Relaxed structures: TiB2

In TiB2, every B atom was replaced by C, P or Ga. Each began in the structure of TiB2, and the atoms and the lattice relaxed within its symmetry.

TiC2 (P6/mmm), unstable to distortion according to a learned potential, relaxed in PBEsol (VASP):
{"group": "P6/mmm", "cell": {"a": 2.662, "c": 3.763}, "sites": [["C", "2d", "1/3", "2/3", 0.5], ["Ti", "1a", 0, 0, 0]]}

TiP2 (P6/mmm), unstable to distortion according to a learned potential, relaxed in PBEsol (VASP):
{"group": "P6/mmm", "cell": {"a": 4.085, "c": 2.92}, "sites": [["P", "2d", "1/3", "2/3", 0.5], ["Ti", "1a", 0, 0, 0]]}

TiGa2 (P6/mmm), spin-polarized, unstable to distortion according to a learned potential, relaxed in PBEsol (VASP):
{"group": "P6/mmm", "cell": {"a": 4.259, "c": 2.915}, "sites": [["Ga", "2d", "1/3", "2/3", 0.5], ["Ti", "1a", 0, 0, 0]]}

TiC2 (P6/mmm), held on the lattice of TiB2, relaxed in PBEsol (VASP):
{"group": "P6/mmm", "cell": {"a": 3.019, "c": 3.186}, "sites": [["C", "2d", "1/3", "2/3", 0.5], ["Ti", "1a", 0, 0, 0]]}
